FePtNi3 (I4mm)

The starting structure is that of Ni (Fm-3m), with 1/5 of the Ni replaced by Pt and 1/5 of the Ni replaced by Fe in one ordered arrangement.

Structure relaxed by PBE in the program VASP. Also run on that structure: MS2 (VASP). Relaxed separately: the machine-learned potential PET-OMat-S.

Computing times, on virtual CPUs of a shared server
Method | k-points | One run
PBE (VASP) | 14×14×14 | 3.1 min on 4 CPUs
MS2 (VASP) | 14×14×14 | 16 min on 8 CPUs
PET-OMat-S | n/a | under 1 s on 1 CPU
One run is the wall time to compute the 5-atom cell from scratch, at fixed geometry with those k-points, plus any analysis of its bands, orbitals and charges, which differs between methods.

The density of states is a broadened average over interpolated bands, and can be 20% or more from the value at the Fermi level itself. Bulk FePtNi3 was computed with parallel spins. At its relaxed geometry under PBE, one antiparallel start ends within 15 meV per magnetic atom, so the true order is left open.

The crystal is tetragonal (I4mm). Its primitive cell in extended XYZ format, in Å:
5
Lattice="-2.6191 0 0 0 -2.6191 0 -1.3095 1.3095 8.8792" pbc="T T T"
Fe -1.31 -1.31 8.828
Ni -1.31 -1.31 1.647
Ni -1.31 -1.31 5.452
Ni -2.619 0 7.137
Pt -2.619 0 3.574

At 0 K, PET-OMat-S finds no imaginary vibration in a supercell of 80 atoms.

Property | PBE | PET-OMat-S | MS2
Formation energy (eV/atom) | −0.037 | −0.042 | n/a
Spin moment per atom (μB) | 0.97 | n/a | 1.09
Volume per atom (Å³) | 12.18 | 12.09 | n/a
Bulk modulus (GPa) | n/a | 197 | n/a
Density of states at E_F (states/eV per atom) | 1.31 | n/a | 0.78

It has no band gap in PBE, and the states at the Fermi level are mainly Ni d.